Tetragonal Co4InSn2Sb from first principles

This crystal was derived from Au4InSn2Sb (I4/mmm) by replacing Au by Ag, then replacing Ag by Co.

PBEsol: plane-wave DFT (VASP), gave the structure
HSE06: hybrid DFT (our DFT code), relaxed for itself
MACE-MPA-0: machine-learned potential, relaxed for itself
r2SCAN: meta-GGA DFT (our DFT code), relaxed for itself

Computing times, on virtual CPUs of a shared AMD EPYC server
Method | k-points | One run
PBEsol (VASP) | 9×9×9 | not given
r2SCAN (our DFT code) | 9×9×9 | 44 s on 1 CPU
HSE06 (our DFT code) | 7×7×7 | 37 s on 8 CPUs
MACE-MPA-0 | n/a | under 1 s on 1 CPU
PBEsol+DMFT (w2dynamics) | 8×8×8 | not given
One run is the wall time to compute the 8-atom cell from scratch, at fixed geometry with those k-points, plus any analysis of its bands, orbitals and charges, which differs between methods. DMFT's k-points and times are for primitive cells, which can have fewer atoms, and one run covers its bands and all the iterations of its loop.

A machine-learned potential finds that this structure, once disturbed, distorts and gains at least 289 meV per atom. The properties listed below are for a state with no moment on Co. HSE06 tends to make a metal's bands too wide and its moments too large, so a GGA is often nearer to measurement. The density of states is a broadened average over interpolated bands, and can be 20% or more from the value at the Fermi level itself.

{"space_group": "I4/mmm (No. 139)", "abc_angstrom": [5.098, 5.098, 10.241], "angles": [90, 90, 90], "sites": [["In", "2a", 0, 0, 0], ["Sn", "4d", 0, 0.5, 0.25], ["Sb", "2b", 0, 0, 0.5], ["Co", "4c", 0, 0.5, 0], ["Co", "4e", 0, 0, 0.2595]]}

At 0 K, PBEsol in our DFT code finds it unstable, with imaginary vibration at the zone centre (down to 124i cm⁻¹). In PBEsol it is unstable against its elements.

Property | PBEsol | HSE06 | MACE-MPA-0 | r2SCAN
Formation energy (eV/atom) | 0.334 | 0.625 | 0.369 | 0.547
Volume per atom (Å³) | 16.64 | 16.76 | 17.75 | 17.02
Density of states at E_F (states/eV per atom) | 0.83 | 0.34 | n/a | 0.67
Highest phonon at Γ (cm⁻¹) | n/a | 248 | 211 | 234

It has no band gap in PBEsol, and the states at the Fermi level are mainly Co d. It has none in HSE06 either. Dynamical mean-field theory (PBEsol+DMFT in w2dynamics; U = 7.3 eV and J = 0.88 eV on Co d; a static U of 2 eV on Sb p) describes the paramagnet at 600 K. Such results depend on U and J, and some true Mott insulators stay metals. The paramagnet is a Fermi liquid. It has a mass enhancement of 1.4 and no large unscreened d moment.